Relaxed structures: LiGaO2

In LiGaO2, every Ga atom was replaced by Al or In. Each began in the structure of LiGaO2, and the atoms and the lattice relaxed within its symmetry.

LiGaO2 (P4mm), unstable to distortion according to a learned potential, relaxed in rev-vdW-DF2 (VASP):
{"group": "P4mm", "cell": {"a": 3.792, "c": 3.777}, "sites": [["Ga", "1a", 0, 0, 0.0142], ["Li", "1b", 0.5, 0.5, 0.9802], ["O", "2c", 0, 0.5, 0.0028]]}

LiAlO2 (P4mm), unstable to distortion according to a learned potential, relaxed in rev-vdW-DF2 (VASP):
{"group": "P4mm", "cell": {"a": 3.663, "c": 3.854}, "sites": [["Al", "1a", 0, 0, 0.017], ["Li", "1b", 0.5, 0.5, 0.9677], ["O", "2c", 0, 0.5, 0.0077]]}

LiAlO2 (P4mm), held on the lattice of LiGaO2, relaxed in rev-vdW-DF2 (VASP):
{"group": "P4mm", "cell": {"a": 3.792, "c": 3.767}, "sites": [["Al", "1a", 0, 0, 0.9997], ["Li", "1b", 0.5, 0.5, 0.0006], ["O", "2c", 0, 0.5, 0.9999]]}
